Ni3Al5 (Cmmm)

This crystal was built from Mn3Al5 (Cmmm) by replacing Mn by Ni.

Method
VASP relaxed the cell in PBEsol, with PBE PAW potentials (Al, Ni), a 500 eV cutoff, Gaussian smearing of 0.1 eV. A copy was also relaxed with the machine-learned potential SevenNet-0.

Computing times, on virtual CPUs of a shared Intel Xeon server
Method | k-points | One run
PBEsol (VASP) | 8×4×4 | not given
r2SCAN (VASP) | 8×4×4 | not given
SevenNet-0 | n/a | under 1 s on 1 CPU
PBEsol+DMFT (w2dynamics) | 10×8×8 | 12 min on 8 CPUs
One run is the wall time to compute the 16-atom cell from scratch, at fixed geometry with those k-points, plus any analysis of its bands, orbitals and charges, which differs between methods. DMFT's k-points and times are for primitive cells, which can have fewer atoms, and one run covers its bands and all the iterations of its loop.

The properties listed below are for a state with no moment on Ni. The density of states is a broadened average over interpolated bands, and can be 20% or more from the value at the Fermi level itself.

Structure
data_Ni3Al5
_symmetry_space_group_name_H-M 'Cmmm'
_symmetry_Int_Tables_number 65
_cell_length_a 6.803
_cell_length_b 7.8
_cell_length_c 3.83
_cell_angle_alpha 90
_cell_angle_beta 90
_cell_angle_gamma 90
loop_
_atom_site_label
_atom_site_fract_x
_atom_site_fract_y
_atom_site_fract_z
Al1 0 0.5 0
Al2 0.25 0.25 0
Al3 0.217 0 0.5
Ni1 0 0 0
Ni2 0 0.2711 0.5

Properties
Formation energy (eV/atom): PBEsol gives −0.437, SevenNet-0 gives −0.461
Volume per atom (Å³): PBEsol gives 12.70, SevenNet-0 gives 12.95
Bulk modulus (GPa): SevenNet-0 gives 142
Density of states within 0.4 eV of E_F (states/eV per atom): PBEsol gives 0.31

It has no band gap in PBEsol, and the states at the Fermi level are mainly Ni d. Dynamical mean-field theory (PBEsol+DMFT in w2dynamics; U = 8.5 eV and J = 0.93 eV on Ni d) describes the paramagnet at 600 K. Such results depend on U and J. The paramagnet is a Fermi liquid. It has a mass enhancement of 1.1 and no large unscreened d moment.

Stability
At 0 K, SevenNet-0 finds no imaginary vibration in a supercell of 64 atoms.